Relaxed structures from a DFT study of interstitial As in BaTiO3 (R3m)

They can include metastable forms and reference structures, such as a clean host or a free molecule. Learned potentials proposed many of the starting structures, and made any amorphous part.

A periodic cell (AsBa26O78Ti26, charge +3), relaxed in r2SCAN:
131
Lattice="-2.8399 11.4772 -4.6628 -8.5196 -1.6396 -9.3255 -5.6797 6.5584 9.3255" pbc="T T T"
O -9.972 9.032 -11.548
Ti -11.355 9.744 -10.526
Ba -8.502 8.206 -9.294
O -8.802 3.287 -9.208
O -9.993 5.819 -9.187
O -11.359 8.231 -9.245
O -12.8 10.671 -9.229
O -9.896 10.683 -9.244
O -7.101 10.661 -9.211
O -14.194 13.071 -9.191
Ti -11.354 6.597 -8.213
Ti -8.512 11.47 -8.249
Ti -8.407 1.554 -7.99
Ba -8.529 4.91 -6.957
Ba -5.667 9.793 -6.973
Ba -11.328 9.854 -6.994
O -8.546 0.004 -6.934
O -7.116 2.464 -6.925
O -5.676 4.853 -6.862
O -12.793 7.411 -6.93
O -9.909 7.418 -6.889
O -7.112 7.362 -6.891
O -8.479 9.81 -6.901
O -12.736 12.274 -6.866
O -9.927 12.294 -6.883
O -9.973 2.464 -6.805
O -11.373 4.903 -6.839
Ti -5.621 3.276 -5.852
Ti -8.486 8.206 -5.916
Ti -11.318 13.101 -5.896
Ti -11.349 3.238 -5.827
Ba -11.233 6.489 -4.721
O -12.601 9.096 -4.712
Ba -8.472 11.474 -4.653
Ba -8.505 1.623 -4.596
O -5.669 1.608 -4.569
O -7.09 4.079 -4.55
O -8.495 6.508 -4.559
Ba -5.673 6.535 -4.643
O -7.027 9.045 -4.575
O -9.866 9.051 -4.572
Ba -14.151 11.434 -4.629
O -5.629 11.518 -4.581
O -15.602 13.935 -4.563
O -9.899 4.098 -4.526
O -4.214 4.062 -4.534
O -4.268 9.026 -4.55
O -11.292 11.474 -4.539
O -12.806 13.924 -4.537
O -9.94 13.925 -4.541
Ti -8.473 4.891 -3.562
Ti -2.824 4.906 -3.584
Ti -11.214 9.882 -3.614
Ti -14.174 14.729 -3.57
Ti -5.642 9.741 -3.526
Ba -13.537 7.801 -2.851
Ba -11.312 3.22 -2.299
Ba -5.654 3.266 -2.277
Ba -8.478 8.184 -2.331
O -5.677 8.216 -2.258
Ba -2.83 8.16 -2.293
Ba -11.339 13.104 -2.296
Ba -5.693 13.116 -2.298
O -4.194 0.877 -2.243
O -8.479 3.224 -2.215
O -12.593 5.6 -2.198
O -9.85 5.679 -2.191
O -7.069 5.755 -2.236
O -4.333 5.78 -2.212
O -11.159 8.088 -2.21
O -12.858 10.618 -2.203
O -9.923 10.658 -2.238
O -7.13 10.68 -2.235
O -4.225 10.677 -2.235
O -14.23 13.052 -2.23
O -8.545 13.077 -2.214
O -12.765 15.55 -2.206
O -2.813 3.42 -2.013
O -1.536 5.651 -2.016
Ti -2.83 1.483 -1.159
As -1.131 3.945 -1.243
Ti -11.19 6.451 -1.211
Ti -5.709 6.533 -1.236
Ti -8.5 11.45 -1.23
Ti -14.075 11.557 -1.148
Ba -14.148 4.912 0.004
Ba -8.48 4.876 0.047
Ba -11.348 9.782 0
Ba -5.689 9.832 -0.012
Ba -8.513 14.693 0.014
O -4.344 2.463 0.149
O -1.551 2.694 0.112
O -11.321 4.88 0.14
O -5.751 4.899 0.116
O -9.912 7.338 0.144
O -12.887 7.432 0.112
O -7.136 7.399 0.097
O -4.265 7.462 0.119
O -8.542 9.794 0.092
O -12.805 12.229 0.101
O -9.988 12.272 0.124
O -7.082 12.294 0.101
O -11.376 14.665 0.129
Ba -3.174 5.096 0.303
Ti -5.719 3.216 1.135
Ti -8.507 8.185 1.089
Ti -5.657 13.092 1.091
Ti -11.294 13.116 1.157
Ba -8.508 11.459 2.333
Ba -11.313 6.521 2.37
Ba -5.711 6.544 2.358
O -7.084 9.036 2.409
O -5.698 11.444 2.41
O -9.924 13.9 2.444
O -8.528 16.337 2.44
O -7.141 4.076 2.464
O -4.256 4.096 2.494
O -8.502 6.509 2.462
O -9.969 9.014 2.453
O -7.128 13.926 2.463
Ti -5.666 9.835 3.326
Ti -8.525 4.893 3.432
Ti -8.47 14.742 3.445
O -5.667 7.981 4.616
Ba -8.468 8.164 4.695
O -7.08 5.653 4.792
O -4.263 5.653 4.799
O -7.086 10.641 4.829
O -8.483 13.067 4.81
Ti -5.665 6.401 5.725
O -7.086 7.443 7.112

A periodic cell (AsBa26O78Ti26, charge +3), relaxed in r2SCAN:
131
Lattice="-2.8399 11.4772 -4.6628 -8.5196 -1.6396 -9.3255 -5.6797 6.5584 9.3255" pbc="T T T"
O -9.929 4.112 -11.56
O -9.982 9.042 -11.548
Ti -11.238 9.915 -10.452
Ba -8.539 8.179 -9.368
O -8.546 3.228 -9.235
O -9.951 5.749 -9.232
O -11.337 8.168 -9.184
O -12.809 10.69 -9.19
O -9.976 10.669 -9.213
O -14.204 13.108 -9.229
Ti -8.545 1.641 -8.247
Ti -11.356 6.54 -8.244
Ti -8.513 11.546 -8.221
Ba -8.525 4.899 -6.997
Ba -11.362 9.846 -6.96
O -8.54 -0.043 -6.883
O -9.967 2.469 -6.909
O -7.087 2.475 -6.905
O -11.339 4.903 -6.896
O -5.678 4.9 -6.907
O -12.793 7.403 -6.852
O -9.878 7.395 -6.909
O -7.067 7.423 -6.93
O -8.454 9.804 -6.898
O -12.764 12.322 -6.897
O -9.961 12.297 -6.911
Ti -8.546 8.185 -5.96
Ti -11.359 3.297 -5.916
Ti -5.692 3.279 -5.921
Ti -11.38 13.118 -5.934
As -5.71 9.855 -5.22
O -4.44 -0.734 -4.778
Ba -8.534 1.669 -4.662
Ba -11.337 6.572 -4.664
Ba -14.198 11.482 -4.658
O -9.895 4.132 -4.586
O -7.116 4.131 -4.575
O -4.234 4.127 -4.563
Ba -5.676 6.509 -4.636
O -8.481 6.563 -4.58
O -12.747 9.044 -4.551
O -9.931 9.036 -4.572
O -11.354 11.444 -4.573
Ba -8.583 11.493 -4.634
O -12.829 13.944 -4.605
O -9.904 13.946 -4.587
O -15.651 13.963 -4.58
O -5.714 1.643 -4.548
O -7.019 9.07 -4.338
O -4.374 9.093 -4.345
O -5.704 11.378 -4.331
Ti -8.517 4.933 -3.61
Ti -2.841 4.963 -3.59
Ti -11.359 9.829 -3.579
Ti -14.22 14.752 -3.632
Ti -5.679 9.842 -2.746
Ba -11.351 3.295 -2.352
Ba -11.393 13.091 -2.373
O -12.775 15.586 -2.359
O -4.241 0.771 -2.266
O -8.513 3.249 -2.256
Ba -5.69 3.27 -2.342
O -9.973 5.763 -2.258
Ba -14.194 8.213 -2.317
Ba -8.573 8.171 -2.281
Ba -2.791 8.178 -2.277
Ba -5.682 13.18 -2.265
O -2.853 3.231 -2.249
O -12.771 5.757 -2.245
O -7.057 5.771 -2.232
O -4.287 5.766 -2.223
O -11.364 8.178 -2.245
O -12.802 10.668 -2.233
O -9.896 10.678 -2.216
O -14.203 13.087 -2.244
O -8.526 13.097 -2.235
O -5.675 8.193 -2.032
O -7.106 10.666 -2.024
O -4.258 10.662 -2.023
Ti -2.825 1.684 -1.296
Ti -11.368 6.563 -1.26
Ti -14.201 11.471 -1.255
Ti -5.676 6.418 -1.142
Ti -8.648 11.53 -1.112
Ba -8.541 4.908 -0.088
O -11.361 14.547 -0.119
Ba -2.827 4.909 0.014
Ba -14.165 4.952 0.026
Ba -11.389 9.813 0.008
Ba -8.488 14.764 -0.038
O -4.288 2.438 0.083
O -1.434 2.433 0.085
O -11.386 4.89 0.063
O -5.665 4.899 0.066
O -12.835 7.387 0.083
O -9.936 7.399 0.069
O -7.136 7.388 0.118
O -4.217 7.38 0.122
O -8.541 9.825 0.124
O -12.772 12.26 0.115
O -9.935 12.265 0.108
O -7.094 12.341 0.137
Ba -5.682 9.847 0.29
Ti -5.677 3.215 1.083
Ti -8.537 8.197 1.066
Ti -11.419 13.084 1.1
Ti -5.669 13.124 1.091
Ba -11.333 16.396 1.46
O -7.128 4.114 2.308
O -8.544 6.538 2.326
Ba -11.383 6.59 2.294
Ba -5.651 6.575 2.327
O -4.239 4.123 2.42
O -9.977 9.025 2.438
Ba -8.523 11.478 2.36
O -9.946 14.004 2.418
O -7.14 13.983 2.419
O -8.576 16.395 2.407
O -7.074 9.037 2.473
O -5.682 11.472 2.476
Ti -8.537 4.92 3.156
Ti -8.493 14.762 3.351
Ti -5.669 9.842 3.488
O -6.925 5.857 4.54
Ba -8.514 8.245 4.621
O -4.23 5.779 4.765
O -5.65 8.235 4.798
O -7.128 10.695 4.781
O -8.546 13.123 4.755
Ti -5.617 6.595 5.728
O -7.165 7.345 7.091

A periodic cell (AsBa12O36Ti12, charge +3), relaxed in r2SCAN:
61
Lattice="-5.6797 6.5584 -4.6628 2.8399 8.198 4.6628 5.6797 6.5584 -4.6628" pbc="T T T"
Ba 0.034 13.159 -9.205
O 1.804 12.364 -7.116
O -2.824 9.812 -6.878
Ba -0.029 9.816 -6.924
O -1.308 12.296 -6.875
O -0.042 14.747 -6.843
Ti -2.739 8.266 -5.835
Ti -0.153 13.239 -5.722
Ba 2.805 11.452 -4.665
O 2.891 6.543 -4.561
O -1.467 8.971 -4.568
O 1.36 8.973 -4.576
O 4.257 9.014 -4.596
O 0.016 11.393 -4.583
Ba -2.834 11.463 -4.612
O -1.441 13.899 -4.574
O 4.152 13.885 -4.596
O -4.296 9.002 -4.504
O 1.383 13.926 -4.535
O 1.426 18.91 -4.543
O 2.827 16.354 -4.289
Ti 0.016 9.791 -3.553
Ti 5.602 9.87 -3.602
Ti 2.825 14.694 -3.474
As -2.402 6.711 -3.047
O -1.332 5.456 -2.473
Ba 0.066 3.235 -2.288
O -0.058 8.096 -2.253
Ba 2.84 8.18 -2.306
O 1.413 10.57 -2.287
O 4.211 10.629 -2.279
O 6.995 10.932 -2.253
Ba 0.012 13.067 -2.339
Ba 5.614 13.101 -2.33
O -1.438 15.568 -2.269
O 5.627 17.873 -2.265
O 1.452 5.738 -2.239
O -1.514 10.789 -2.208
O 2.798 13.026 -2.2
O 4.312 15.493 -2.181
O 1.368 15.571 -2.175
Ba -3.189 8.86 -1.853
Ti 2.799 11.379 -1.277
Ti -2.898 11.726 -1.241
Ti 5.686 16.237 -1.152
Ti 0.163 6.577 -1.125
O -0.059 4.878 0.009
O 1.382 7.32 0.049
Ba -0.062 9.636 -0.048
O 1.383 12.019 0.014
O 0.119 14.461 -0.043
Ba 2.982 14.678 -0.032
O 2.86 9.756 0.074
Ba 5.63 9.903 0.091
O -1.493 12.19 0.077
O 4.327 12.302 0.128
Ti -0.021 12.52 1.049
Ti 5.69 13.09 1.143
Ti 2.879 8.325 1.257
O 2.834 6.669 2.44
O 1.415 9.004 2.396

A periodic cell (AsBa12O36Ti12, charge +5), relaxed in r2SCAN:
61
Lattice="-5.6797 6.5584 -4.6628 2.8399 8.198 4.6628 5.6797 6.5584 -4.6628" pbc="T T T"
Ba -0.044 13.023 -9.242
O 2.817 9.923 -6.953
O 1.411 12.284 -6.987
O 0.005 14.647 -6.981
O -1.421 12.185 -6.933
Ti -0.074 13.083 -5.938
Ti 2.774 8.39 -5.764
Ba 0.15 16.329 -4.764
O -1.457 9.056 -4.663
O -1.437 13.82 -4.716
O -2.753 6.561 -4.582
O 2.917 6.579 -4.594
Ba 0.114 6.654 -4.633
O 1.446 9.046 -4.64
O 4.211 9.145 -4.567
O 0.052 11.445 -4.605
Ba 2.82 11.608 -4.627
O 1.54 13.994 -4.586
O 2.931 16.435 -4.626
Ti 2.898 14.791 -3.601
Ti 5.479 9.959 -3.468
Ti 0.108 9.987 -3.427
Ba -0.353 4.011 -2.273
Ba -2.872 8.21 -2.331
Ba 2.874 8.235 -2.311
O 0.03 8.315 -2.28
O -4.174 10.596 -2.328
O 1.481 10.628 -2.281
O -1.39 10.678 -2.295
Ba 0.14 13.01 -2.335
O 2.918 13.121 -2.265
Ba 5.708 13.161 -2.321
O -1.108 15.087 -2.33
Ba 2.852 18.034 -2.341
O 1.401 5.898 -2.22
O -1.449 6.041 -2.196
O 4.297 10.665 -2.22
O 1.594 15.602 -2.249
O 4.504 15.639 -2.249
Ti -2.819 11.357 -1.274
Ti 0.011 6.831 -1.216
Ti 2.902 11.71 -1.103
Ti 0.336 16.218 -1.05
O 1.202 2.184 -0.541
Ba 2.777 4.797 -0.081
O 1.452 12.319 -0.011
O -1.397 12.352 0.019
O 4.233 12.453 0.027
O -1.349 7.487 0.094
O 1.442 7.523 0.069
Ba 0.095 9.924 0.092
O 7.021 12.285 0.067
O 0.021 4.918 0.168
O 3.267 9.933 0.553
Ti 5.701 13.197 1.018
Ti 2.91 7.84 1.079
Ti -0.19 13.155 1.116
O 5.241 11.081 2.171
O 2.796 6.467 2.307
As 3.742 9.994 2.333
O 2.041 9.281 2.509

A periodic cell (AsBa12O36Ti12, charge +4, atomic moments summing to 0.8 μB), relaxed in r2SCAN:
61
Lattice="-5.6797 6.5584 -4.6628 2.8399 8.198 4.6628 5.6797 6.5584 -4.6628" pbc="T T T"
Ba -0.033 9.825 -6.977
O 2.846 9.871 -6.9
O -1.424 12.24 -6.938
O 1.418 12.271 -6.918
O -0.014 14.644 -6.857
O -2.849 9.749 -6.847
Ti 2.828 8.35 -5.882
Ti 0.055 13.1 -5.86
Ti -2.846 8.216 -5.822
Ba 5.644 6.57 -4.665
O 2.838 6.455 -4.563
O -1.402 8.992 -4.572
O 1.416 9.037 -4.592
O -0.013 11.417 -4.579
Ba 2.857 11.523 -4.61
O 1.438 13.855 -4.563
O 2.803 16.331 -4.558
O -2.847 6.504 -4.537
O -4.275 9.02 -4.533
O 4.249 9.057 -4.544
O -1.462 13.865 -4.539
Ba -0.02 15.968 -4.327
Ti -0.007 9.821 -3.623
Ti 5.674 9.826 -3.637
Ti -2.851 5.026 -3.459
Ti 2.81 14.823 -3.526
Ti 2.832 5.09 -3.338
Ba 5.683 13.723 -2.74
Ba 0.02 3.276 -2.326
O -1.404 5.745 -2.291
O 1.404 5.706 -2.301
Ba -2.87 8.233 -2.289
O 0.013 8.167 -2.294
Ba 2.858 8.243 -2.29
O -1.487 10.658 -2.25
O 1.478 10.662 -2.253
Ba -0.012 13.093 -2.286
O 4.24 15.701 -2.276
O 2.926 13.057 -2.231
O -1.41 15.532 -2.178
O 1.42 15.511 -2.222
O 4.422 10.644 -2.047
O 6.933 10.641 -2.043
Ti -0.063 6.643 -1.282
Ti -2.681 11.543 -1.163
Ti 2.669 11.546 -1.167
As 5.675 11.639 -1.18
O -1.462 7.424 -0.066
O 1.488 7.436 -0.04
Ba -0.002 9.917 -0.03
O 4.415 12.095 0.039
O 6.936 12.083 0.043
Ba 2.864 14.771 -0.022
O 0.002 4.885 0.132
Ba 2.822 4.941 0.058
O 2.872 9.792 0.104
O -1.458 12.291 0.073
O 1.451 12.296 0.059
Ti 2.857 8.23 1.083
O 1.413 9.158 2.426
O 2.749 6.493 2.45

A periodic cell (AsBa12O36Ti12, charge +5), relaxed in HSE06:
61
Lattice="-5.6797 6.5584 -4.6628 2.8399 8.198 4.6628 5.6797 6.5584 -4.6628" pbc="T T T"
O -1.409 12.24 -6.958
O -2.838 9.744 -6.89
O 2.849 9.826 -6.908
O 1.42 12.268 -6.933
O -0.002 14.638 -6.83
Ti 0.086 13.082 -5.921
O 4.246 13.974 -4.666
O -1.388 9.002 -4.579
O 1.405 9.029 -4.607
O 4.268 9.057 -4.555
O -0.006 11.402 -4.593
Ba -2.832 11.509 -4.628
Ba 2.846 11.509 -4.646
O 1.454 13.845 -4.567
O 2.779 16.31 -4.562
O -2.837 6.478 -4.518
O 2.847 6.469 -4.537
O -4.262 9.041 -4.532
O -1.494 13.869 -4.522
Ba -0.024 15.842 -4.296
Ti 0.005 9.825 -3.683
Ti 5.681 9.832 -3.714
Ti 2.846 14.805 -3.583
Ti -2.823 5.043 -3.489
Ti 2.838 5.151 -3.329
Ba 5.681 13.58 -2.661
O -1.409 5.745 -2.283
O 1.414 5.712 -2.302
O 0.01 8.134 -2.27
Ba -2.848 8.242 -2.315
Ba 2.857 8.261 -2.301
O -1.493 10.667 -2.253
O 1.494 10.664 -2.255
Ba -0.004 13.099 -2.313
O 4.28 15.634 -2.295
Ba 2.824 18.004 -2.343
O 2.898 13.047 -2.229
O -2.9 13.054 -2.212
O 1.411 15.527 -2.221
O -1.38 15.557 -2.167
O 4.468 10.744 -2.066
O 6.898 10.744 -2.067
Ti -0.07 6.642 -1.298
Ti 5.666 16.52 -1.283
Ti -2.627 11.579 -1.192
Ti 2.631 11.573 -1.195
Ti 0.014 16.442 -1.217
As 5.685 11.467 -1.066
O 6.905 12.148 -0.054
O 4.463 12.157 -0.061
O 1.444 7.435 0.02
Ba 0.004 9.894 -0.037
Ba 2.859 14.801 -0.048
O 0.008 4.875 0.108
O 2.896 9.778 0.105
O -1.454 12.288 0.057
O 1.455 12.296 0.053
Ti 2.809 8.221 1.053
Ba 2.86 11.455 2.308
O 1.384 9.091 2.409
Ba 2.829 8.24 4.627

A periodic cell (AsBa12O36Ti12, charge +4, net moment 1 μB), relaxed in HSE06:
61
Lattice="-5.6797 6.5584 -4.6628 2.8399 8.198 4.6628 5.6797 6.5584 -4.6628" pbc="T T T"
O 1.278 12.362 -7.024
O -2.82 9.796 -6.848
O 1.55 17.256 -6.846
Ti -0.159 13.122 -5.912
Ba 2.264 11.196 -5.102
Ba -5.66 6.543 -4.65
O -2.834 6.497 -4.589
O 1.265 8.987 -4.551
O -0.158 11.432 -4.604
O -1.375 14.005 -4.597
O 2.916 16.34 -4.578
O 2.851 6.561 -4.521
O -1.468 8.981 -4.532
O 4.295 9.129 -4.515
O 1.525 13.953 -4.548
O 1.4 18.909 -4.469
O 4.361 13.78 -4.356
Ti -0.16 9.755 -3.6
Ti 5.687 9.655 -3.513
As 4.115 12.212 -3.503
Ti 2.693 14.871 -3.515
Ba 2.757 8.233 -2.365
Ba 0.023 13.088 -2.375
Ba 2.761 18.02 -2.39
Ba -0.046 3.279 -2.284
Ba -2.89 8.143 -2.297
O 4.393 10.931 -2.28
O 3.112 13.08 -2.296
O 1.456 15.559 -2.272
O 5.671 17.93 -2.322
O -1.413 5.746 -2.195
O 1.362 5.746 -2.169
O 4.221 5.836 -2.191
O -0.067 8.174 -2.196
O 5.628 8.265 -2.245
O -1.391 10.639 -2.228
O 1.548 10.727 -2.201
O -2.703 13.109 -2.249
O -1.345 15.623 -2.235
O 4.341 15.572 -2.223
Ba 6.127 13.292 -2.004
Ti -0.031 6.555 -1.331
Ti -2.733 11.41 -1.274
Ti 5.665 16.349 -1.293
Ti -0.059 16.426 -1.257
Ti 2.691 11.394 -1
Ba 2.788 4.921 0.028
Ba 0.001 9.785 0.05
Ba 5.684 9.911 -0.001
O 1.449 12.325 0.04
Ba 2.864 14.75 -0.017
O 1.373 2.491 0.086
O 1.558 7.461 0.149
O 2.912 9.878 0.058
O -1.352 12.294 0.068
O 4.312 12.351 0.174
O -0.073 5.072 0.313
Ti -0.065 13.149 1.005
Ti 2.916 8.15 1.086
Ti 5.643 13.133 1.119
O 1.457 9.076 2.46

A periodic cell (AsBa12O36Ti12, charge +3), relaxed in HSE06:
61
Lattice="-5.6797 6.5584 -4.6628 2.8399 8.198 4.6628 5.6797 6.5584 -4.6628" pbc="T T T"
Ba 0.047 9.819 -6.96
O 2.855 9.786 -6.947
O 1.362 12.327 -6.875
O -0.025 14.689 -6.863
O 1.443 17.275 -6.844
O -2.856 9.855 -6.686
O -1.451 12.301 -6.674
Ti 0.127 13.182 -5.818
Ba 2.816 11.444 -4.714
Ba 0.01 16.371 -4.659
O -2.852 6.54 -4.613
Ba -5.652 6.552 -4.647
O 4.246 8.911 -4.579
O -1.377 9.028 -4.563
O 1.397 9.011 -4.639
O 1.444 13.948 -4.563
O -4.304 8.95 -4.518
O 0.025 11.435 -4.537
O -1.379 14 -4.484
O 2.819 16.378 -4.514
O 2.815 6.443 -4.367
Ba -2.784 11.452 -4.409
Ti 0.038 9.802 -3.68
Ti 5.623 9.738 -3.642
Ti 2.828 14.827 -3.571
Ba 5.765 13.065 -3.211
Ti 2.838 4.919 -2.758
O -1.413 5.77 -2.384
O 0.007 8.167 -2.371
Ba -2.899 8.251 -2.356
Ba 0.016 13.097 -2.351
Ba 2.862 8.242 -2.315
O 1.486 10.651 -2.268
O 4.257 10.679 -2.259
O 2.906 13.074 -2.269
O 4.313 15.523 -2.296
O 1.395 15.593 -2.255
O -1.462 10.682 -2.199
O -2.877 13.08 -2.183
O -1.367 15.636 -2.208
O 1.384 5.747 -2.081
Ti -0.187 6.664 -1.456
Ti 2.848 11.443 -1.367
Ti 5.711 16.408 -1.351
Ti -2.806 11.477 -1.273
Ti -0.028 16.262 -1.165
As 5.65 13.126 -0.569
O -1.506 7.439 -0.165
O -0.088 4.651 -0.062
O 1.612 7.574 -0.063
Ba 0.028 9.876 -0.067
Ba 2.801 14.769 -0.097
O 2.924 9.899 0.103
O -1.423 12.319 0.119
O 1.355 12.332 0.051
O 4.341 12.366 0.298
O 6.959 12.379 0.341
Ti 2.906 8.279 1.019
Ti 0.002 13.075 1.008
Ba 2.805 11.442 2.343
O 1.379 9.011 2.419

A periodic cell (AsBa12O36Ti12, charge +2, net moment 1 μB), relaxed in HSE06:
61
Lattice="-5.6797 6.5584 -4.6628 2.8399 8.198 4.6628 5.6797 6.5584 -4.6628" pbc="T T T"
O 1.441 12.299 -7.099
Ba 0.044 9.878 -6.963
O -2.834 9.754 -6.9
O 2.869 9.79 -6.894
O -1.389 12.151 -6.942
O -0.036 14.693 -6.917
O 1.437 17.188 -6.929
Ti 2.851 8.379 -5.767
Ti 0.01 13.265 -5.767
Ba 2.853 11.957 -5.085
O 1.443 8.953 -4.653
O 1.384 13.967 -4.675
O -2.81 6.54 -4.629
Ba 5.659 6.595 -4.629
Ba 0.058 6.653 -4.606
O -4.279 9.043 -4.556
O -1.377 9.036 -4.558
O 4.273 8.966 -4.628
O 0.087 11.377 -4.551
Ba -2.836 11.466 -4.637
O -1.327 13.823 -4.614
O 4.259 14.021 -4.573
Ba -0.008 16.386 -4.637
O 2.866 16.38 -4.562
O 1.431 18.799 -4.612
O 2.857 6.414 -4.508
Ti -0.136 9.873 -3.558
Ti 5.822 9.867 -3.564
Ti 2.982 14.92 -3.481
As 2.844 10.139 -3.089
Ba 0.039 13.132 -2.363
O -1.326 5.854 -2.318
Ba -2.83 8.261 -2.332
O -1.398 10.63 -2.291
Ba 5.667 13.145 -2.318
O 1.413 15.596 -2.262
O 4.254 15.576 -2.298
Ba 0.005 3.328 -2.247
O 1.356 5.68 -2.151
O 0.089 8.182 -2.218
O -2.814 13.022 -2.207
O -1.374 15.548 -2.223
O 1.475 10.72 -2.072
O 4.233 10.688 -2.083
O 2.858 13.111 -2.148
Ba 2.857 7.671 -2.014
Ti 0.014 6.617 -1.264
Ti 0.017 16.363 -1.318
Ti -2.839 11.528 -1.223
Ti 2.852 11.78 -0.912
Ba 0.036 9.865 0.037
O -1.358 12.296 0.018
O 1.455 12.343 0.147
O -0.055 4.842 0.154
O 1.46 7.351 0.17
O 2.855 9.767 0.192
O 4.264 12.295 0.161
Ti -0.108 13.231 1.026
Ti 5.829 13.085 1.12
Ti 2.708 8.312 1.24
O 1.444 8.966 2.418

A periodic cell (AsBa12O36Ti12, charge +1), relaxed in HSE06:
61
Lattice="-5.6797 6.5584 -4.6628 2.8399 8.198 4.6628 5.6797 6.5584 -4.6628" pbc="T T T"
O 2.804 9.848 -6.94
O 1.397 12.248 -6.948
O -1.351 12.443 -6.863
O -2.547 9.727 -6.52
Ti 0.176 12.887 -5.776
Ba 0.226 15.946 -4.943
O 2.841 6.768 -4.66
O 4.276 9.104 -4.663
O -0.01 11.448 -4.663
O 1.461 13.805 -4.702
O -2.869 6.511 -4.57
O 1.391 9.043 -4.6
Ba 2.881 11.443 -4.626
Ba -2.836 11.471 -4.595
O 4.282 13.969 -4.595
O 2.834 16.382 -4.639
O -1.46 13.938 -4.524
O -1.336 8.926 -4.45
Ti 5.75 9.709 -3.575
Ti 0.043 9.668 -3.524
Ti 2.966 14.674 -3.442
Ti 2.924 5.584 -3.291
O 5.679 8.213 -2.456
Ba 0.023 13.048 -2.355
O 2.783 13.141 -2.427
Ba -2.788 8.124 -2.341
Ba 2.863 8.389 -2.265
O -4.22 10.647 -2.29
O -1.44 10.681 -2.276
O 1.416 10.698 -2.289
O 4.217 10.685 -2.286
Ba 5.734 13.072 -2.3
O 1.397 15.498 -2.271
O 4.253 15.568 -2.31
Ba 2.838 17.943 -2.34
Ba -0.209 3.315 -2.227
O -1.334 5.797 -2.224
O 1.458 5.958 -2.207
O 0.043 8.252 -2.218
O -1.387 15.582 -2.224
O -2.881 13.053 -2.144
Ti -2.758 11.349 -1.286
Ti 2.893 11.411 -1.255
Ti 5.719 16.426 -1.253
Ti 0.023 16.216 -1.224
Ti -0.05 6.524 -1.129
O 4.03 12.521 -0.305
O 0.048 4.988 0.017
Ba 0.021 9.812 -0.009
Ba 2.792 14.737 0.008
Ba -2.788 14.757 -0.03
O 1.372 2.465 0.052
O 2.865 9.857 0.054
O -1.466 12.287 0.088
O 1.298 12.308 0.087
O 1.487 7.453 0.157
O 6.684 12.297 0.317
Ti -0.065 13.028 1.04
Ti 2.883 8.212 1.066
As 5.149 11.625 1.075
O 1.38 9.101 2.419

A periodic cell (AsBa12O36Ti12, net moment 1 μB), relaxed in HSE06:
61
Lattice="-5.6797 6.5584 -4.6628 2.8399 8.198 4.6628 5.6797 6.5584 -4.6628" pbc="T T T"
Ba 0.024 9.871 -6.996
O 1.375 12.249 -7.017
O 0.071 14.655 -7.007
O -2.832 9.768 -6.934
O 2.778 9.751 -6.902
O -1.43 12.273 -6.945
Ti -0.028 13.231 -5.911
Ti -2.684 8.281 -5.847
Ti 2.943 8.293 -5.79
Ba 2.687 11.629 -4.858
O -4.2 8.85 -4.729
O 4.265 8.904 -4.743
O -1.47 8.968 -4.66
Ba -2.719 11.536 -4.671
O 1.348 13.871 -4.68
O 2.812 6.501 -4.585
Ba 0.018 6.66 -4.613
O -0.029 11.387 -4.589
O 2.825 16.307 -4.582
O 1.424 9.031 -4.536
O 4.184 13.876 -4.549
Ba 0.131 16.287 -4.543
Ti -2.824 5.044 -3.499
Ti 0.124 9.935 -3.463
Ti 2.946 14.814 -3.473
As 4.005 10.348 -2.626
O -4.208 10.545 -2.374
Ba -0.007 13.157 -2.357
Ba 5.787 13.258 -2.365
Ba -0.011 3.301 -2.266
O -1.501 5.704 -2.302
Ba 2.681 7.905 -2.277
Ba -2.763 8.187 -2.278
O -1.504 10.628 -2.274
O -2.859 13.02 -2.27
O 1.394 15.542 -2.268
O 4.185 15.516 -2.309
O -0.056 8.112 -2.223
O 1.177 10.689 -2.227
O 2.74 13.089 -2.182
O 1.358 5.762 -2.119
O 4.602 11.332 -1.341
Ti -2.715 11.519 -1.217
Ti 0.067 6.588 -1.132
Ti 2.755 11.709 -0.988
O 0.093 4.819 0.044
O 1.352 7.37 0.037
O 4.22 7.383 -0.023
Ba -0.003 9.857 0.045
O -1.501 12.244 0.004
O 6.963 12.269 0.05
Ba -2.842 14.724 -0.015
O -0.008 14.668 0.046
O 2.792 9.823 0.078
O 1.309 12.271 0.115
O 4.011 12.569 0.421
Ti 0.41 3.287 1.017
Ti 2.895 8.352 1.149
Ti 5.674 13.095 1.072
O 4.205 8.944 2.282
O 1.399 9.008 2.35

A periodic cell (AsBa12O36Ti12, charge -1), relaxed in HSE06:
61
Lattice="-5.6797 6.5584 -4.6628 2.8399 8.198 4.6628 5.6797 6.5584 -4.6628" pbc="T T T"
Ba 0.019 9.853 -6.995
O -1.44 12.248 -6.954
O 1.385 12.185 -7.008
O 0.142 14.551 -7.02
O 2.794 9.745 -6.908
Ti -2.725 8.278 -5.858
Ti 0.016 13.169 -5.918
Ti 2.964 8.275 -5.797
O -4.239 8.865 -4.758
Ba 2.742 11.581 -4.804
O 4.26 8.937 -4.701
O -1.506 8.973 -4.679
Ba -2.723 11.516 -4.677
O 1.357 13.832 -4.672
O 2.818 6.507 -4.606
Ba 0.006 6.694 -4.626
O -0.035 11.378 -4.593
O 4.183 13.887 -4.551
Ba 0.121 16.249 -4.58
O 2.803 16.304 -4.604
O 1.408 9.025 -4.548
Ti -2.798 5.034 -3.481
Ti 2.941 14.8 -3.472
Ti 0.129 9.915 -3.446
As 4.075 10.397 -2.496
O -4.25 10.553 -2.408
Ba 5.77 13.239 -2.396
Ba -0.012 3.279 -2.275
O -1.494 5.703 -2.322
Ba 2.728 7.946 -2.313
O -0.059 8.144 -2.253
Ba -2.778 8.189 -2.29
O -1.517 10.624 -2.279
O -2.879 13.015 -2.283
Ba 0 13.14 -2.346
O 4.182 15.536 -2.326
O 1.374 15.55 -2.282
O -0.027 17.961 -2.3
O 1.199 10.685 -2.243
O 2.738 13.14 -2.165
O 1.406 5.805 -2.144
O 4.648 11.43 -1.189
Ti -2.731 11.513 -1.211
Ti 0.115 6.566 -1.138
Ti 2.802 11.741 -0.966
O 0.145 4.869 -0.065
O 1.35 7.396 0.025
O 4.211 7.385 -0.013
Ba -0.002 9.852 0.034
O -1.532 12.226 -0.013
Ba -2.834 14.713 -0.01
O 1.273 12.259 0.103
O 6.962 12.279 0.054
O -0.026 14.666 0.056
O 2.776 9.836 0.152
O 3.936 12.655 0.485
Ti 0.332 3.318 0.988
Ti 2.92 8.321 1.129
Ti 5.669 13.107 1.074
O 4.203 8.92 2.301
O 1.378 9.005 2.393
